Computed properties of TaW2HfSe8 (P-6m2)

TaW2HfSe8 was built from TaW2ReSe8 (P-6m2; itself made from WSe2 by substitution) by replacing Re by Hf.

GPAW relaxed the cell in PBE+D3(BJ), with GPAW's PBE PAW data sets, plane waves to 500 eV, Gaussian smearing of 0.1 eV, D3(BJ) dispersion.

Computing times, on virtual CPUs of a shared server
Method | k-points | One run
PBE+D3(BJ) (GPAW) | 11×11×1 | 2.7 min on 2 CPUs
rSCAN (VASP) | 11×11×1 | not given
One run is the wall time to compute the 12-atom cell from scratch, at fixed geometry with those k-points, plus any analysis of its bands, orbitals and charges, which differs between methods.

The density of states is a broadened average over interpolated bands, and can be 20% or more from the value at the Fermi level itself.

The crystal is hexagonal, P-6m2 (No. 187), with a = 3.399 Å, c = 25.428 Å. Its sites are Se 2i (2/3, 1/3, 0.3160), 2g (0, 0, 0.0688), 2i (2/3, 1/3, 0.1870), 2g (0, 0, 0.4335); Ta 1f (2/3, 1/3, 1/2); W 2g (0, 0, 0.2515); Hf 1e (2/3, 1/3, 0).

Method | Formation energy (eV/atom) | Volume per atom (Å³) | Density of states within 0.4 eV of E_F (states/eV per atom)
PBE+D3(BJ) | −0.728 | 21.21 | 0.31

It has no band gap in PBE+D3(BJ), and the states at the Fermi level are mainly Ta d and Se p.